Crystal record: RuCuIn (P4/nmm)

RuCuIn was modelled from FeCuAl (P4/nmm) by replacing Fe by Ru, then replacing Al by In.

r2SCAN: meta-GGA DFT (our DFT code), gave the structure
HSE06: hybrid DFT (our DFT code), relaxed for itself
PBEsol: plane-wave DFT (our DFT code), relaxed for itself
PET-MAD-S 1.6: machine-learned potential, relaxed for itself

Computing times, on virtual CPUs of a shared AMD EPYC server
Method | k-points | One run
r2SCAN (our DFT code) | 13×13×4 | 61 s on 1 CPU
PBEsol (our DFT code) | 13×13×4 | 35 s on 1 CPU
LAK (VASP) | 13×13×4 | not given
MS-B86bl (VASP) | 13×13×4 | not given
HSE06 (our DFT code) | 11×11×3 | 2.1 min on 4 CPUs
PET-MAD-S 1.6 | n/a | under 1 s on 1 CPU
One run is the wall time to compute the 6-atom cell from scratch, at fixed geometry with those k-points, plus any analysis of its bands, orbitals and charges, which differs between methods.

HSE06 tends to make a metal's bands too wide and its moments too large, so a GGA is often nearer to measurement. The density of states is a broadened average over interpolated bands, and can be 20% or more from the value at the Fermi level itself.

The crystal is tetragonal, P4/nmm (No. 129, origin choice 1), with a = 2.950 Å, c = 10.391 Å. Its sites are In 2c (0, 1/2, 0.2620); Ru 2c (1/2, 0, 0.0746); Cu 2c (1/2, 0, 0.4381).

Property | r2SCAN | HSE06 | PBEsol | PET-MAD-S 1.6
Formation energy (eV/atom) | 0.055 | 0.019 | 0.080 | 0.074
Volume per atom (Å³) | 15.07 | 15.13 | 14.85 | 15.16
Bulk modulus (GPa) | n/a | n/a | 161 | 139
Density of states at E_F (states/eV per atom) | 0.60 | 0.42 | 0.64 | n/a
Shear modulus (GPa) | n/a | n/a | 65 | 60
Debye temperature from elasticity (K) | n/a | n/a | 339 | 325
Highest phonon at Γ (cm⁻¹) | 256 | 276 | 257 | 256

It has no band gap in r2SCAN, and the states at the Fermi level are mainly Ru d. It has none in HSE06 either.

At 0 K, r2SCAN finds no imaginary vibration at the zone centre. In r2SCAN it is unstable against its elements.